Relaxed structures: WSiC2

In WSiC2, every W atom was replaced by V, Nb, Mo or Ta. Each began in the structure of WSiC2, and the atoms and the lattice relaxed within its symmetry.

WSiC2 (P3m1), relaxed in LDA (VASP):
{"group": "P3m1", "cell": {"a": 3.069, "c": 11.068}, "sites": [["C", "1a", 0, 0, 0.7466], ["C", "1b", "1/3", "2/3", 0.2435], ["C", "1c", "2/3", "1/3", 0.5191], ["C", "1c", "2/3", "1/3", 0.9698], ["Si", "1a", 0, 0, 0.5737], ["Si", "1c", "2/3", "1/3", 0.8004], ["W", "1b", "1/3", "2/3", 0.0649], ["W", "1c", "2/3", "1/3", 0.3299]]}

WSiC2 (P3m1), relaxed in AM05 (SIESTA):
{"group": "P3m1", "cell": {"a": 3.089, "c": 11.12}, "sites": [["C", "1a", 0, 0, 0.7466], ["C", "1b", "1/3", "2/3", 0.2437], ["C", "1c", "2/3", "1/3", 0.5176], ["C", "1c", "2/3", "1/3", 0.9711], ["Si", "1a", 0, 0, 0.5734], ["Si", "1c", "2/3", "1/3", 0.8009], ["W", "1b", "1/3", "2/3", 0.0655], ["W", "1c", "2/3", "1/3", 0.3291]]}

VSiC2 (P3m1), relaxed in PBEsol (Quantum ESPRESSO):
{"group": "P3m1", "cell": {"a": 3.104, "c": 10.312}, "sites": [["C", "1a", 0, 0, 0.7487], ["C", "1b", "1/3", "2/3", 0.2534], ["C", "1c", "2/3", "1/3", 0.5067], ["C", "1c", "2/3", "1/3", 0.9922], ["Si", "1a", 0, 0, 0.562], ["Si", "1c", "2/3", "1/3", 0.8068], ["V", "1b", "1/3", "2/3", 0.0665], ["V", "1c", "2/3", "1/3", 0.3117]]}

VSiC2 (P3m1), relaxed in LDA (VASP):
{"group": "P3m1", "cell": {"a": 3.091, "c": 10.262}, "sites": [["C", "1a", 0, 0, 0.7487], ["C", "1b", "1/3", "2/3", 0.2536], ["C", "1c", "2/3", "1/3", 0.5065], ["C", "1c", "2/3", "1/3", 0.9924], ["Si", "1a", 0, 0, 0.5617], ["Si", "1c", "2/3", "1/3", 0.8068], ["V", "1b", "1/3", "2/3", 0.0666], ["V", "1c", "2/3", "1/3", 0.3116]]}

VSiC2 (P3m1), relaxed in AM05 (SIESTA):
{"group": "P3m1", "cell": {"a": 3.116, "c": 10.339}, "sites": [["C", "1a", 0, 0, 0.7487], ["C", "1b", "1/3", "2/3", 0.2535], ["C", "1c", "2/3", "1/3", 0.5056], ["C", "1c", "2/3", "1/3", 0.9934], ["Si", "1a", 0, 0, 0.5618], ["Si", "1c", "2/3", "1/3", 0.807], ["V", "1b", "1/3", "2/3", 0.067], ["V", "1c", "2/3", "1/3", 0.311]]}

NbSiC2 (P3m1), relaxed in LDA (VASP):
{"group": "P3m1", "cell": {"a": 3.184, "c": 10.96}, "sites": [["C", "1a", 0, 0, 0.7478], ["C", "1b", "1/3", "2/3", 0.2486], ["C", "1c", "2/3", "1/3", 0.523], ["C", "1c", "2/3", "1/3", 0.9726], ["Nb", "1b", "1/3", "2/3", 0.0595], ["Nb", "1c", "2/3", "1/3", 0.325], ["Si", "1a", 0, 0, 0.5719], ["Si", "1c", "2/3", "1/3", 0.7995]]}

NbSiC2 (P3m1), relaxed in AM05 (SIESTA):
{"group": "P3m1", "cell": {"a": 3.206, "c": 10.981}, "sites": [["C", "1a", 0, 0, 0.748], ["C", "1b", "1/3", "2/3", 0.2491], ["C", "1c", "2/3", "1/3", 0.5212], ["C", "1c", "2/3", "1/3", 0.9749], ["Nb", "1b", "1/3", "2/3", 0.0602], ["Nb", "1c", "2/3", "1/3", 0.3236], ["Si", "1a", 0, 0, 0.5709], ["Si", "1c", "2/3", "1/3", 0.8001]]}

MoSiC2 (P3m1), relaxed in AM05 (SIESTA):
{"group": "P3m1", "cell": {"a": 3.101, "c": 11.007}, "sites": [["C", "1a", 0, 0, 0.7472], ["C", "1b", "1/3", "2/3", 0.2438], ["C", "1c", "2/3", "1/3", 0.517], ["C", "1c", "2/3", "1/3", 0.974], ["Mo", "1b", "1/3", "2/3", 0.0666], ["Mo", "1c", "2/3", "1/3", 0.3261], ["Si", "1a", 0, 0, 0.5717], ["Si", "1c", "2/3", "1/3", 0.8015]]}

TaSiC2 (P3m1), relaxed in r2SCAN (VASP):
{"group": "P3m1", "cell": {"a": 3.209, "c": 10.969}, "sites": [["C", "1a", 0, 0, 0.7481], ["C", "1b", "1/3", "2/3", 0.2491], ["C", "1c", "2/3", "1/3", 0.5221], ["C", "1c", "2/3", "1/3", 0.9743], ["Si", "1a", 0, 0, 0.5717], ["Si", "1c", "2/3", "1/3", 0.8001], ["Ta", "1b", "1/3", "2/3", 0.0588], ["Ta", "1c", "2/3", "1/3", 0.3238]]}

TaSiC2 (P3m1), relaxed in LDA (VASP):
{"group": "P3m1", "cell": {"a": 3.183, "c": 10.897}, "sites": [["C", "1a", 0, 0, 0.7478], ["C", "1b", "1/3", "2/3", 0.2496], ["C", "1c", "2/3", "1/3", 0.5215], ["C", "1c", "2/3", "1/3", 0.9745], ["Si", "1a", 0, 0, 0.5711], ["Si", "1c", "2/3", "1/3", 0.7998], ["Ta", "1b", "1/3", "2/3", 0.0596], ["Ta", "1c", "2/3", "1/3", 0.3241]]}

TaSiC2 (P3m1), relaxed in AM05 (SIESTA):
{"group": "P3m1", "cell": {"a": 3.206, "c": 10.953}, "sites": [["C", "1a", 0, 0, 0.7478], ["C", "1b", "1/3", "2/3", 0.2499], ["C", "1c", "2/3", "1/3", 0.5203], ["C", "1c", "2/3", "1/3", 0.9757], ["Si", "1a", 0, 0, 0.5705], ["Si", "1c", "2/3", "1/3", 0.8001], ["Ta", "1b", "1/3", "2/3", 0.0602], ["Ta", "1c", "2/3", "1/3", 0.3235]]}

VSiC2 (P3m1), held on the lattice of WSiC2, relaxed in r2SCAN (VASP):
{"group": "P3m1", "cell": {"a": 3.094, "c": 11.111}, "sites": [["C", "1a", 0, 0, 0.7487], ["C", "1b", "1/3", "2/3", 0.2503], ["C", "1c", "2/3", "1/3", 0.5103], ["C", "1c", "2/3", "1/3", 0.9862], ["Si", "1a", 0, 0, 0.5655], ["Si", "1c", "2/3", "1/3", 0.8056], ["V", "1b", "1/3", "2/3", 0.0649], ["V", "1c", "2/3", "1/3", 0.3165]]}

VSiC2 (P3m1), held on the lattice of WSiC2, relaxed in PBEsol (Quantum ESPRESSO):
{"group": "P3m1", "cell": {"a": 3.08, "c": 11.094}, "sites": [["C", "1a", 0, 0, 0.7483], ["C", "1b", "1/3", "2/3", 0.2505], ["C", "1c", "2/3", "1/3", 0.5084], ["C", "1c", "2/3", "1/3", 0.9871], ["Si", "1a", 0, 0, 0.5651], ["Si", "1c", "2/3", "1/3", 0.8061], ["V", "1b", "1/3", "2/3", 0.0661], ["V", "1c", "2/3", "1/3", 0.3164]]}

VSiC2 (P3m1), held on the lattice of WSiC2, relaxed in LDA (VASP):
{"group": "P3m1", "cell": {"a": 3.069, "c": 11.068}, "sites": [["C", "1a", 0, 0, 0.7483], ["C", "1b", "1/3", "2/3", 0.2505], ["C", "1c", "2/3", "1/3", 0.5083], ["C", "1c", "2/3", "1/3", 0.9874], ["Si", "1a", 0, 0, 0.5647], ["Si", "1c", "2/3", "1/3", 0.8061], ["V", "1b", "1/3", "2/3", 0.0664], ["V", "1c", "2/3", "1/3", 0.3164]]}

VSiC2 (P3m1), held on the lattice of WSiC2, relaxed in AM05 (SIESTA):
{"group": "P3m1", "cell": {"a": 3.089, "c": 11.12}, "sites": [["C", "1a", 0, 0, 0.7479], ["C", "1b", "1/3", "2/3", 0.2504], ["C", "1c", "2/3", "1/3", 0.5075], ["C", "1c", "2/3", "1/3", 0.9878], ["Si", "1a", 0, 0, 0.5653], ["Si", "1c", "2/3", "1/3", 0.8065], ["V", "1b", "1/3", "2/3", 0.0666], ["V", "1c", "2/3", "1/3", 0.316]]}
